Relaxed structures: NbV3O8

In NbV3O8, one Nb atom in 4 was replaced by Ru, Ta or W. All runs used one cell of 48 atoms, in which the atoms and the lattice relaxed.

NbV3O8 (C2/m), spin-polarized, relaxed in PBEsol:
{"group": "C2/m", "cell": {"a": 9.206, "b": 5.756, "c": 4.616, "beta": 90.24}, "sites": [["Nb", "2d", 0, 0.5, 0.5], ["O", "4i", 0.1501, 0, 0.7984], ["O", "4i", 0.1509, 0.5, 0.808], ["O", "8j", 0.1023, 0.2452, 0.2973], ["V", "2c", 0, 0, 0.5], ["V", "4e", 0.25, 0.25, 0]]}

Ru substituting for Nb in NbV3O8 (C2/m), 1 in 4, spin-polarized, relaxed in PBEsol:
{"group": "C2/m", "cell": {"a": 9.217, "b": 11.406, "c": 9.2, "beta": 90.36}, "sites": [["Nb", "2d", 0, 0.5, 0.5], ["Nb", "4g", 0, 0.2482, 0], ["O", "4i", 0.1482, 0.5, 0.1514], ["O", "4i", 0.1494, 0, 0.1488], ["O", "4i", 0.1525, 0.5, 0.6525], ["O", "4i", 0.153, 0, 0.648], ["O", "8j", 0.1, 0.3709, 0.4006], ["O", "8j", 0.1005, 0.3783, 0.899], ["O", "8j", 0.1021, 0.1221, 0.8961], ["O", "8j", 0.1058, 0.1284, 0.3938], ["O", "8j", 0.1488, 0.2482, 0.6512], ["O", "8j", 0.1554, 0.2505, 0.1513], ["Ru", "2c", 0, 0, 0.5], ["V", "2a", 0, 0, 0], ["V", "2b", 0, 0.5, 0], ["V", "4h", 0, 0.2351, 0.5], ["V", "8j", 0.2487, 0.1241, 0.2507], ["V", "8j", 0.2499, 0.3786, 0.2549]]}

Ta substituting for Nb in NbV3O8 (C2/m), 1 in 4, spin-polarized, relaxed in PBEsol:
{"group": "C2/m", "cell": {"a": 9.231, "b": 11.523, "c": 9.205, "beta": 90.25}, "sites": [["Nb", "2d", 0, 0.5, 0.5], ["Nb", "4g", 0, 0.2505, 0], ["O", "4i", 0.1491, 0, 0.1504], ["O", "4i", 0.1494, 0.5, 0.15], ["O", "4i", 0.1536, 0, 0.6509], ["O", "4i", 0.1542, 0.5, 0.6506], ["O", "8j", 0.1006, 0.1271, 0.3984], ["O", "8j", 0.1011, 0.1226, 0.898], ["O", "8j", 0.1015, 0.3773, 0.8974], ["O", "8j", 0.1017, 0.3726, 0.3972], ["O", "8j", 0.1493, 0.2505, 0.6502], ["O", "8j", 0.154, 0.2499, 0.151], ["Ta", "2c", 0, 0, 0.5], ["V", "2a", 0, 0, 0], ["V", "2b", 0, 0.5, 0], ["V", "4h", 0, 0.2519, 0.5], ["V", "8j", 0.2498, 0.1251, 0.7505], ["V", "8j", 0.25, 0.125, 0.2501]]}

W substituting for Nb in NbV3O8 (C2/m), 1 in 4, spin-polarized, relaxed in PBEsol:
{"group": "C2/m", "cell": {"a": 9.232, "b": 11.493, "c": 9.213, "beta": 90.42}, "sites": [["Nb", "2d", 0, 0.5, 0.5], ["Nb", "4g", 0, 0.2486, 0], ["O", "4i", 0.1492, 0, 0.149], ["O", "4i", 0.1492, 0.5, 0.151], ["O", "4i", 0.1503, 0, 0.6473], ["O", "4i", 0.1529, 0.5, 0.6514], ["O", "8j", 0.1002, 0.1218, 0.3986], ["O", "8j", 0.1014, 0.1229, 0.8968], ["O", "8j", 0.1015, 0.3776, 0.8983], ["O", "8j", 0.102, 0.3721, 0.3981], ["O", "8j", 0.1493, 0.2506, 0.6494], ["O", "8j", 0.1536, 0.2503, 0.1522], ["V", "2a", 0, 0, 0], ["V", "2b", 0, 0.5, 0], ["V", "4h", 0, 0.2506, 0.5], ["V", "8j", 0.248, 0.3755, 0.7521], ["V", "8j", 0.2496, 0.3754, 0.2505], ["W", "2c", 0, 0, 0.5]]}
